Trigonal CaMgWInO6 from first principles

This crystal was modelled from Mg2MoInO6 (P1) by replacing 50% of the Mg by Ca in an ordered pattern, then replacing Mo by W.

The geometry is from r2SCAN (our DFT code, 500 eV cutoff) under symmetry constraints. Values from PBEsol (our DFT code) and the machine-learned potential MACE-MPA-0 follow a separate relaxation.

Computing times, on virtual CPUs of a shared AMD EPYC server
Method | k-points | One run
r2SCAN (our DFT code) | 8×8×8 | 97 s on 1 CPU
PBEsol (our DFT code) | 8×8×8 | 75 s on 1 CPU
mBEEF (VASP) | 8×8×8 | not given
r2SCAN (our DFT code, second run) | 8×8×8 | 53 s on 1 CPU
MACE-MPA-0 | n/a | under 1 s on 1 CPU
One run is the wall time to compute the 10-atom cell from scratch, at fixed geometry with those k-points, plus any analysis of its bands, orbitals and charges, which differs between methods.

The density of states is a broadened average over interpolated bands, and can be 20% or more from the value at the Fermi level itself.

The crystal is trigonal (R3). Its primitive cell in extended XYZ format, in Å:
10
Lattice="5.4773 0.0406 -0.0071 2.7035 4.7637 -0.0148 2.7329 1.6126 4.658" pbc="T T T"
O 3.968 3.391 3.842
O 4.529 4.995 1.471
O 6.308 4.479 3.836
O 4.401 1.587 1.48
O 6.079 1.909 3.843
O 7.416 3.18 1.472
Ca 2.726 1.659 4.468
Mg 5.45 3.256 2.29
W 2.721 1.65 0.538
In 8.177 4.859 2.914

At 0 K, r2SCAN finds no imaginary vibration at the zone centre, though MACE-MPA-0 finds it unstable, with imaginary vibration at the zone centre (down to 101i cm⁻¹).

Property | r2SCAN | PBEsol | MACE-MPA-0
Formation energy (eV/atom) | −2.428 | −2.281 | n/a
Volume per atom (Å³) | 12.12 | 12.22 | 12.50
Bulk modulus (GPa) | n/a | 87 | n/a
Density of states at E_F (states/eV per atom) | 0.42 | 0.33 | n/a
Shear modulus (GPa) | n/a | 51 | n/a
Debye temperature from elasticity (K) | n/a | 412 | n/a
Highest phonon at Γ (cm⁻¹) | 662 | 642 | 732

It has no band gap in r2SCAN, and the states at the Fermi level are mainly W d and O p. The hybrid HSE06 in our DFT code has no result, as its electronic state failed the program's own checks.